Relaxed structures: YbRu2P2

One point defect at a time was put into YbRu2P2: P-on-Ru antisite; Yb vacancy. The perfect cell has 25 atoms. Its lattice was held, and the atoms relaxed.

YbRu2P2 (I4/mmm), relaxed in r2SCAN:
{"group": "I4/mmm", "cell": {"a": 4.031, "c": 9.583}, "sites": [["P", "4e", 0, 0, 0.3718], ["Ru", "4d", 0, 0.5, 0.25], ["Yb", "2a", 0, 0, 0]]}

YbRu2P2 (I4/mmm), relaxed in PBEsol:
{"group": "I4/mmm", "cell": {"a": 4.006, "c": 9.484}, "sites": [["P", "4e", 0, 0, 0.3738], ["Ru", "4d", 0, 0.5, 0.25], ["Yb", "2a", 0, 0, 0]]}

A neutral P-on-Ru antisite in YbRu2P2 (I4/mmm), 25-atom cell, relaxed in r2SCAN:
25
Lattice="-2.0153 6.0458 4.7917 -6.0458 -2.0153 4.7917 2.0153 -6.0458 4.7917" pbc="T T T"
Ru 0.017 -2.06 2.403
Ru -1.979 -0.069 2.404
Yb -2.112 1.979 4.731
Yb -2.043 -2.092 4.782
Yb -5.95 -2.009 4.794
P -4.114 -4.105 5.946
P 0.003 -0.045 5.937
P 0.081 -4.134 5.952
P -4.053 -0.035 6.001
P -4.023 3.99 6.049
Ru -0.078 -2.072 7.135
Ru -2.025 0.013 7.099
Ru -3.963 -2.064 7.216
Ru -6.05 -0.046 7.2
Ru -4.043 1.979 7.188
P -2.023 -3.476 7.448
P -2.028 -6.095 8.244
P -6.089 1.975 8.328
P -2.004 1.993 8.342
P -6.024 -2.058 8.373
P -2.029 -1.637 8.605
Yb -3.98 -4.1 9.547
Yb -4.066 0.105 9.651
Ru -4.049 -2.072 11.943
Ru -6.07 -0.071 11.912

A neutral P-on-Ru antisite in YbRu2P2 (I4/mmm), 25-atom cell, relaxed in PBEsol:
25
Lattice="-2.003 6.009 4.7421 -6.009 -2.003 4.7421 2.003 -6.009 4.7421" pbc="T T T"
Ru 0.01 -2.041 2.387
Ru -1.968 -0.057 2.381
Yb -2.025 -2.07 4.73
Yb -5.933 -2.003 4.743
Yb -2.106 1.972 4.681
P -4.098 -4.076 5.88
P 0.085 -4.095 5.89
P -4.026 -0.036 5.907
P 0.003 -0.039 5.879
P -4.001 3.968 5.975
Ru -2.016 0.012 7.033
Ru -3.937 -2.054 7.139
Ru -0.078 -2.056 7.083
Ru -6.003 -0.039 7.129
Ru -4.017 1.969 7.115
P -2.012 -3.546 7.254
P -2.016 -6.038 8.198
P -5.985 -2.038 8.304
P -6.045 1.972 8.267
P -1.998 1.979 8.282
P -2.012 -1.676 8.494
Yb -3.946 -4.055 9.448
Yb -4.031 0.109 9.56
Ru -4.024 -2.049 11.829
Ru -6.037 -0.058 11.805

A neutral Yb vacancy in YbRu2P2 (I4/mmm), 25-atom cell, relaxed in r2SCAN:
{"group": "I4/m", "cell": {"a": 9.013, "c": 9.583}, "sites": [["P", "4e", 0, 0, 0.3719], ["P", "16i", 0.1007, 0.2987, 0.13], ["Ru", "4d", 0, 0.5, 0.25], ["Ru", "16i", 0.0994, 0.7999, 0.2517], ["Yb", "8h", 0.1031, 0.303, 0.5]]}

A neutral Yb vacancy in YbRu2P2 (I4/mmm), 25-atom cell, relaxed in PBEsol:
{"group": "I4/m", "cell": {"a": 8.958, "c": 9.484}, "sites": [["P", "4e", 0, 0, 0.3735], ["P", "16i", 0.1007, 0.2987, 0.1277], ["Ru", "4d", 0, 0.5, 0.25], ["Ru", "16i", 0.0994, 0.7999, 0.2514], ["Yb", "8h", 0.1023, 0.3025, 0.5]]}
